Relaxed structures: PdTe

In PdTe, every Pd atom was replaced by Sc, Ni or Rh. Each began in the structure of PdTe, and the atoms and the lattice relaxed within its symmetry.

RhTe (P63/mmc), relaxed in PBE (GPAW):
{"group": "P6_3/mmc", "cell": {"a": 4.061, "c": 5.71}, "sites": [["Rh", "2a", 0, 0, 0], ["Te", "2c", "1/3", "2/3", 0.25]]}

NiTe (P63/mmc), held on the lattice of PdTe, spin-polarized, relaxed in PBE (GPAW):
{"group": "P6_3/mmc", "cell": {"a": 4.209, "c": 5.734}, "sites": [["Ni", "2a", 0, 0, 0], ["Te", "2c", "1/3", "2/3", 0.25]]}
